Relaxed structures: MgZnO2

One point defect at a time was put into MgZnO2: Mg vacancy; Zn vacancy. The perfect cell has 48 atoms. Its lattice was held, and the atoms relaxed.

A neutral Mg vacancy in MgZnO2 (C2/m), 48-atom cell, spin-polarized, relaxed in PBEsol:
47
Lattice="5.2031 -3.1335 -5.1046 -2.6024 -5.4881 5.1046 -6.9248 2.6142 -5.1046" pbc="T T T"
O -0.756 -1.895 -7.603
O -2.596 -3.915 -6.414
O -3.553 -1.072 -6.234
Zn -1.779 -2.08 -5.826
O -0.002 -3.165 -5.106
Zn 0.869 -1.295 -4.494
Zn -3.493 -4.231 -4.42
Zn 1.827 -4.152 -4.415
Zn -4.315 -1.302 -4.417
Zn -5.25 1.594 -4.42
O 2.482 -2.281 -3.861
O -1.719 -5.222 -3.811
O -2.554 -2.344 -3.817
O -3.424 0.541 -3.817
Mg 0.022 -6.268 -3.2
Mg -6.013 -3.454 -3.2
Mg -0.847 -3.387 -3.2
Mg -1.709 -0.516 -3.199
Mg -6.92 -0.447 -3.2
O -5.172 -1.56 -2.586
O -0.002 -1.569 -2.558
O 0.875 -4.439 -2.54
O -4.28 -4.328 -2.499
Mg -2.685 -5.513 -1.955
Mg 2.605 -5.47 -1.916
Mg -3.451 -2.599 -1.883
Mg 1.747 -2.624 -1.916
Mg -4.313 0.257 -1.883
O -0.87 -6.524 -1.304
O -6.93 -3.662 -1.31
O -1.732 -3.667 -1.304
O -2.6 -0.784 -1.296
Zn -5.235 -4.739 -0.721
Zn 0.896 -7.621 -0.566
Zn -0.035 -4.714 -0.636
Zn -6.088 -1.836 -0.638
Zn -0.867 -1.776 -0.566
O 1.733 -5.776 0.002
O -3.433 -5.739 0.008
O -4.355 -2.852 -0.001
O 0.85 -2.851 0.002
Zn -2.594 -3.929 0.61
O -1.796 -2.215 1.244
O -0.827 -4.953 1.293
O -3.471 -4.182 2.546
Mg -1.727 -5.224 3.154
O -2.54 -5.469 4.982

A neutral Zn vacancy in MgZnO2 (C2/m), 48-atom cell, spin-polarized, relaxed in PBEsol:
47
Lattice="5.2031 -3.1335 -5.1046 -2.6024 -5.4881 5.1046 -6.9248 2.6142 -5.1046" pbc="T T T"
Mg -2.569 -0.775 -8.312
O -0.878 -1.827 -7.642
O -2.596 -3.922 -6.396
O -3.475 -1.048 -6.411
Zn -1.744 -2.099 -5.738
O -5.064 -3.19 -5.066
O -0.032 -3.143 -5.106
O -5.984 -0.143 -5.066
Zn 1.767 -4.17 -4.491
Zn -4.367 -1.317 -4.51
Zn 0.963 -1.217 -4.513
Zn -3.429 -4.175 -4.45
Zn -5.165 1.582 -4.45
O -1.735 -5.226 -3.793
O -2.569 -2.323 -3.813
O 2.631 -2.325 -3.814
O -3.425 0.515 -3.813
Mg -6.07 -3.362 -3.252
Mg -6.917 -0.555 -3.252
Mg -1.706 -0.514 -3.192
Mg 0.032 -6.239 -3.146
Mg -0.823 -3.405 -3.146
O 0.944 -4.418 -2.696
O -5.2 -1.569 -2.571
O -4.344 -4.451 -2.537
O -0.007 -1.578 -2.537
Mg -2.555 -5.474 -1.861
Mg 2.55 -5.485 -1.897
Mg -3.505 -2.618 -1.914
Mg 1.692 -2.641 -1.897
Mg -4.368 0.243 -1.914
O -0.928 -6.643 -1.33
O -6.934 -3.656 -1.292
O -1.846 -3.6 -1.33
O -2.641 -0.797 -1.263
Zn 0.815 -7.494 -0.645
Zn -5.216 -4.703 -0.633
Zn -0.864 -1.927 -0.645
Zn -6.085 -1.836 -0.644
O -3.458 -5.746 0.009
O -4.367 -2.887 -0.002
O -0.018 -0.005 0
Zn -2.473 -3.941 0.591
O -1.696 -2.096 1.29
O -0.91 -4.978 1.418
O -3.481 -4.177 2.568
Mg -1.771 -5.237 3.228
